Relaxed structures: Li2ClF

In Li2ClF, every Li atom was replaced by Na, K or Ag. Each began in the structure of Li2ClF, and the atoms and the lattice relaxed within its symmetry.

Na2ClF (P4/mmm), unstable to distortion according to a learned potential, relaxed in PBE (VASP):
{"group": "P4/mmm", "cell": {"a": 3.765, "c": 5.284}, "sites": [["Cl", "1b", 0, 0, 0.5], ["F", "1c", 0.5, 0.5, 0], ["Na", "1a", 0, 0, 0], ["Na", "1d", 0.5, 0.5, 0.5]]}
